Crystal record: GdPtCu5 (Pnma)

The starting structure is that of SmCu6 (Pnma), with Sm replaced by Gd, and the Cu on one of its sites replaced by Pt.

VASP relaxed the atoms and the lattice in PBE+U, with PBE PAW potentials (Cu, Gd, Pt), a 520 eV cutoff, Gaussian smearing of 0.1 eV, U = 6 eV on Gd f and 3×5×3 k-points along the computed cell's own vectors. The spins are collinear and spin–orbit coupling is left out, so no moment has an orbital part. An atom's moment is the part within a sphere round it, so the atoms' moments needn't add up to the cell's. In a test, a search of spin orders like the one below ended with antiparallel spins for three in four known antiferromagnets, and with parallel ones for seven in eight ferromagnets.

Computing times, on virtual CPUs of a shared server
Method | k-points | Work | Runs | Total CPU time
PBE+U (VASP) | 3×5×3 | 1 cell of 28 atoms, relaxed | 4 | 39 h
A total includes any relaxation, mostly from another method's geometry, and further runs for band edges, spin states, other properties or references, whose cells and meshes can differ.

The PBE+U formation energy is against the pure elements, each relaxed by the same method, and has no fitted corrections. In a test on known compounds, such values lay typically 0.05 eV per atom from measured enthalpies, and over 0.18 in one case of ten. It doesn't show whether the crystal is stable against other compounds.

The crystal is orthorhombic (Pnma). Its 28-atom cell in extended XYZ format, in Å:
28
Lattice="8.6311 0 0 0 4.9395 0 0 0 10.0917" pbc="T T T"
Cu 2.955 3.705 3.644
Cu 5.676 1.235 6.447
Cu 7.271 3.705 1.402
Cu 1.361 1.235 8.69
Cu 8.275 3.705 9.205
Cu 0.356 1.235 0.886
Cu 3.96 3.705 5.932
Cu 4.672 1.235 4.159
Cu 5.021 3.705 9.971
Cu 3.61 1.235 0.121
Cu 0.706 3.705 5.167
Cu 7.925 1.235 4.925
Cu 0.487 2.508 3.071
Cu 8.144 0.038 7.02
Cu 4.803 4.901 1.974
Cu 3.828 2.431 8.117
Cu 8.144 2.431 7.02
Cu 0.487 4.901 3.071
Cu 3.828 0.038 8.117
Cu 4.803 2.508 1.974
Gd 2.108 3.705 0.657
Gd 6.523 1.235 9.435
Gd 6.424 3.705 4.389
Gd 2.207 1.235 5.703
Pt 6.013 3.705 7.591
Pt 2.618 1.235 2.5
Pt 1.697 3.705 7.546
Pt 6.934 1.235 2.545

Spin moments in μB, in the same order of atoms:
PBE+U: −0.01 −0.01 −0.01 −0.01 0.00 0.00 0.00 0.00 −0.01 −0.01 −0.01 −0.01 0.00 0.00 0.00 0.00 0.00 0.00 0.00 0.00 6.91 6.91 6.91 6.91 −0.02 −0.02 −0.02 −0.02

Net spin moment of the 28-atom cell: PBE+U gives 28.71 μB
Formation energy: PBE+U gives −0.261 eV/atom
Volume: PBE+U gives 15.37 Å³ per atom

In PBE+U the state given has parallel spins, and no gap or one of under 0.1 eV. Its spins started with sizes of 7 μB on Gd. The crystal was first relaxed from a start with parallel spins, and two other patterns of signs were then tried at that geometry. The first state is the one given. The nearest other had antiparallel spins that cancel, and lay 2 meV per atom of Gd above it. So small a difference leaves the true order open. The relaxation kept the symmetry of the atoms and their starting spins. Any distortions of under 0.02 Å were then averaged out.